Relaxed structures: Sr3PbO4

In Sr3PbO4, every Pb atom was replaced by Ca, Ni or Ba. Each began in the structure of Sr3PbO4, and the atoms and the lattice relaxed within its symmetry.

Sr3PbO4 (Pm-3m), unstable to distortion according to a learned potential, relaxed in HSE06 (our DFT code):
{"group": "Pm-3m", "cell": {"a": 5.165}, "sites": [["O", "1b", 0.5, 0.5, 0.5], ["O", "3d", 0, 0, 0.5], ["Pb", "1a", 0, 0, 0], ["Sr", "3c", 0, 0.5, 0.5]]}

Sr3PbO4 (Pm-3m), unstable to distortion according to a learned potential, relaxed in AM05+U (VASP):
{"group": "Pm-3m", "cell": {"a": 5.158}, "sites": [["O", "1b", 0.5, 0.5, 0.5], ["O", "3d", 0, 0, 0.5], ["Pb", "1a", 0, 0, 0], ["Sr", "3c", 0, 0.5, 0.5]]}

Sr3CaO4 (Pm-3m), relaxed in HSE06 (our DFT code):
{"group": "Pm-3m", "cell": {"a": 5.077}, "sites": [["Ca", "1a", 0, 0, 0], ["O", "1b", 0.5, 0.5, 0.5], ["O", "3d", 0, 0, 0.5], ["Sr", "3c", 0, 0.5, 0.5]]}

Sr3CaO4 (Pm-3m), relaxed in PBEsol (our DFT code):
{"group": "Pm-3m", "cell": {"a": 5.047}, "sites": [["Ca", "1a", 0, 0, 0], ["O", "1b", 0.5, 0.5, 0.5], ["O", "3d", 0, 0, 0.5], ["Sr", "3c", 0, 0.5, 0.5]]}

Sr3CaO4 (Pm-3m), relaxed in AM05+U (VASP):
{"group": "Pm-3m", "cell": {"a": 5.073}, "sites": [["Ca", "1a", 0, 0, 0], ["O", "1b", 0.5, 0.5, 0.5], ["O", "3d", 0, 0, 0.5], ["Sr", "3c", 0, 0.5, 0.5]]}

Sr3NiO4 (Pm-3m), spin-polarized, not the ground state, unstable to distortion according to a learned potential, relaxed in PBEsol (our DFT code):
{"group": "Pm-3m", "cell": {"a": 4.947}, "sites": [["Ni", "1a", 0, 0, 0], ["O", "1b", 0.5, 0.5, 0.5], ["O", "3d", 0, 0, 0.5], ["Sr", "3c", 0, 0.5, 0.5]]}

Sr3NiO4 (Pm-3m), spin-polarized, not the ground state, unstable to distortion according to a learned potential, relaxed in r2SCAN (our DFT code):
{"group": "Pm-3m", "cell": {"a": 4.98}, "sites": [["Ni", "1a", 0, 0, 0], ["O", "1b", 0.5, 0.5, 0.5], ["O", "3d", 0, 0, 0.5], ["Sr", "3c", 0, 0.5, 0.5]]}

Sr3NiO4 (Pm-3m), spin-polarized, not the ground state, unstable to distortion according to a learned potential, relaxed in AM05+U (VASP):
{"group": "Pm-3m", "cell": {"a": 4.973}, "sites": [["Ni", "1a", 0, 0, 0], ["O", "1b", 0.5, 0.5, 0.5], ["O", "3d", 0, 0, 0.5], ["Sr", "3c", 0, 0.5, 0.5]]}

BaSr3O4 (Pm-3m), relaxed in HSE06 (our DFT code):
{"group": "Pm-3m", "cell": {"a": 5.264}, "sites": [["Ba", "1a", 0, 0, 0], ["O", "1b", 0.5, 0.5, 0.5], ["O", "3d", 0, 0, 0.5], ["Sr", "3c", 0, 0.5, 0.5]]}

BaSr3O4 (Pm-3m), relaxed in PBEsol (our DFT code):
{"group": "Pm-3m", "cell": {"a": 5.23}, "sites": [["Ba", "1a", 0, 0, 0], ["O", "1b", 0.5, 0.5, 0.5], ["O", "3d", 0, 0, 0.5], ["Sr", "3c", 0, 0.5, 0.5]]}

BaSr3O4 (Pm-3m), relaxed in AM05+U (VASP):
{"group": "Pm-3m", "cell": {"a": 5.255}, "sites": [["Ba", "1a", 0, 0, 0], ["O", "1b", 0.5, 0.5, 0.5], ["O", "3d", 0, 0, 0.5], ["Sr", "3c", 0, 0.5, 0.5]]}

Sr3NiO4 (Pm-3m), held on the lattice of Sr3PbO4, spin-polarized, relaxed in HSE06 (our DFT code):
{"group": "Pm-3m", "cell": {"a": 5.165}, "sites": [["Ni", "1a", 0, 0, 0], ["O", "1b", 0.5, 0.5, 0.5], ["O", "3d", 0, 0, 0.5], ["Sr", "3c", 0, 0.5, 0.5]]}

Sr3NiO4 (Pm-3m), held on the lattice of Sr3PbO4, spin-polarized, relaxed in PBEsol (our DFT code):
{"group": "Pm-3m", "cell": {"a": 5.133}, "sites": [["Ni", "1a", 0, 0, 0], ["O", "1b", 0.5, 0.5, 0.5], ["O", "3d", 0, 0, 0.5], ["Sr", "3c", 0, 0.5, 0.5]]}

Sr3NiO4 (Pm-3m), held on the lattice of Sr3PbO4, spin-polarized, relaxed in r2SCAN (our DFT code):
{"group": "Pm-3m", "cell": {"a": 5.169}, "sites": [["Ni", "1a", 0, 0, 0], ["O", "1b", 0.5, 0.5, 0.5], ["O", "3d", 0, 0, 0.5], ["Sr", "3c", 0, 0.5, 0.5]]}

Sr3NiO4 (Pm-3m), held on the lattice of Sr3PbO4, spin-polarized, relaxed in AM05+U (VASP):
{"group": "Pm-3m", "cell": {"a": 5.158}, "sites": [["Ni", "1a", 0, 0, 0], ["O", "1b", 0.5, 0.5, 0.5], ["O", "3d", 0, 0, 0.5], ["Sr", "3c", 0, 0.5, 0.5]]}
